CrZrCN (P4/mmm)

This crystal was modelled from CrTiCN (P4/mmm; itself made from TiN by substitution) by replacing Ti by Zr.

PBEsol: plane-wave DFT (our DFT code), gave the structure
HSE06: hybrid DFT (our DFT code), at the PBEsol geometry
MACE-MPA-0: machine-learned potential, relaxed for itself
LAK: meta-GGA DFT (VASP), at the PBEsol geometry

Computing times, on virtual CPUs of a shared Intel Xeon (Granite Rapids) server
Method | k-points | One run
PBEsol (our DFT code) | 13×13×9 | 1.8 min on 1 CPU
LAK (VASP) | 13×13×9 | not given
HSE06 (our DFT code) | 7×7×5 | 1.7 min on 2 CPUs
MACE-MPA-0 | n/a | under 1 s on 1 CPU
One run is the wall time to compute the 4-atom cell from scratch, at fixed geometry with those k-points, plus any analysis of its bands, orbitals and charges, which differs between methods.

The density of states is a broadened average over interpolated bands, and can be 20% or more from the value at the Fermi level itself. The formation energy's elemental references include diamond-cubic C. Bulk CrZrCN was computed with parallel spins. At its relaxed geometry under PBEsol, the lower of two antiparallel starts ends about 85 meV per magnetic atom higher, and no other order was tried.

The crystal is tetragonal (P4/mmm). Its primitive cell in JSON:
{"lattice_angstrom": [[3.0846, 0.0, 0.0], [0.0, 3.0846, 0.0], [0.0, 0.0, 4.454]], "species": ["C", "N", "Zr", "Cr"], "fractional": [[0.0, 0.0, 0.5], [0.5, 0.5, 0.0], [0.0, 0.0, 0.0], [0.5, 0.5, 0.5]]}

Property | Method and value
Formation energy (eV/atom) | PBEsol gives −0.698, MACE-MPA-0 gives −0.703
Spin moment per atom (μB) | PBEsol gives 0.53, HSE06 gives 0.66, LAK gives 0.63
Volume per atom (Å³) | PBEsol gives 10.59, MACE-MPA-0 gives 10.66
Bulk modulus (GPa) | PBEsol gives 243, MACE-MPA-0 gives 222
Density of states at E_F (states/eV per atom) | PBEsol gives 0.49, LAK gives 0.22
Shear modulus (GPa) | PBEsol gives 157, MACE-MPA-0 gives 149

It has no band gap in PBEsol.

At 0 K, PBEsol finds no imaginary vibration at the zone centre, though MACE-MPA-0 finds it unstable, with imaginary vibration in a supercell of 32 atoms (down to 33i cm⁻¹).